Relaxed structures: TiPtCuAl3

The amount of Zn in TiPtCuAl3 was varied, by putting it in place of one Cu atom in cells of 36 and 24 atoms. In each cell the atoms and the lattice relaxed.

TiPtCuAl3 (Amm2), relaxed in MS2 (GPAW):
{"group": "Amm2", "cell": {"a": 3.909, "b": 3.687, "c": 12.029}, "sites": [["Al", "2a", 0, 0, 0.494], ["Al", "2b", 0.5, 0, 0.3363], ["Al", "2b", 0.5, 0, 0.6651], ["Cu", "2a", 0, 0, 0.8365], ["Pt", "2b", 0.5, 0, 0.9996], ["Ti", "2a", 0, 0, 0.1685]]}

Zn substituting for Cu in TiPtCuAl3 (Amm2), 16.7% Zn, relaxed in PBEsol (VASP):
{"group": "Imm2", "cell": {"a": 7.781, "b": 11.064, "c": 12.062}, "sites": [["Al", "2a", 0, 0, 0.5048], ["Al", "2b", 0, 0.5, 0.0059], ["Al", "4c", 0.2479, 0.5, 0.8364], ["Al", "4c", 0.2497, 0, 0.6639], ["Al", "4d", 0, 0.1703, 0.0039], ["Al", "4d", 0, 0.3331, 0.5047], ["Al", "8e", 0.2471, 0.3297, 0.6632], ["Al", "8e", 0.2498, 0.3336, 0.3356], ["Cu", "2b", 0, 0.5, 0.6646], ["Cu", "4d", 0, 0.165, 0.6639], ["Cu", "4d", 0, 0.3341, 0.1647], ["Pt", "4c", 0.2494, 0, 0.0011], ["Pt", "8e", 0.25, 0.1663, 0.5002], ["Ti", "2a", 0, 0, 0.8331], ["Ti", "2b", 0, 0.5, 0.3315], ["Ti", "4d", 0, 0.1662, 0.3308], ["Ti", "4d", 0, 0.3333, 0.8307], ["Zn", "2a", 0, 0, 0.1637]]}

Zn substituting for Cu in TiPtCuAl3 (Amm2), 25% Zn, relaxed in PBEsol (VASP):
24
Lattice="-3.8844 1.8464 -6.0471 3.8844 1.8464 -6.0471 0 -5.5411 -6.0476" pbc="T T T"
Zn 0 -1.853 -16.164
Ti 0 -0.015 -14.151
Al -1.96 -1.85 -14.071
Al 1.96 -1.85 -14.071
Pt -1.949 -3.695 -12.075
Pt 1.949 -3.695 -12.075
Al 0 -1.854 -12.047
Al 0 1.803 -12.049
Cu 0 -3.696 -10.095
Al -1.914 -1.808 -10.12
Al 1.914 -1.808 -10.12
Cu 0 0.006 -10.116
Ti 0 -1.84 -8.089
Ti 0 1.854 -8.097
Al -1.943 0.001 -8.029
Al 1.943 0.001 -8.029
Al 0 -3.659 -5.993
Pt -1.939 -1.844 -6.05
Pt 1.939 -1.844 -6.05
Al 0 0.014 -5.992
Cu 0 -1.849 -4.064
Al -1.916 -0.039 -4.068
Al 1.916 -0.039 -4.068
Ti 0 -0.005 -2.02

Zn substituting for Cu in TiPtCuAl3 (Amm2), 25% Zn, relaxed in MS2 (GPAW):
24
Lattice="-3.8992 1.8486 -6.0562 3.8992 1.8486 -6.0562 0 -5.546 -6.0563" pbc="T T T"
Zn 0 -1.853 -16.202
Ti 0 -0.013 -14.175
Al -1.965 -1.851 -14.092
Al 1.965 -1.851 -14.092
Pt -1.958 -3.698 -12.083
Pt 1.958 -3.698 -12.083
Al 0 -1.855 -12.062
Al 0 1.806 -12.065
Cu 0 -3.699 -10.123
Al -1.924 -1.81 -10.132
Al 1.924 -1.81 -10.132
Cu 0 0.005 -10.144
Ti 0 -1.841 -8.105
Ti 0 1.855 -8.11
Al -1.95 0.002 -8.038
Al 1.95 0.002 -8.038
Pt -1.947 -1.846 -6.052
Pt 1.947 -1.846 -6.052
Al 0 -3.662 -6.002
Al 0 0.013 -5.998
Cu 0 -1.85 -4.083
Al -1.925 -0.039 -4.07
Al 1.925 -0.039 -4.07
Ti 0 -0.003 -2.026
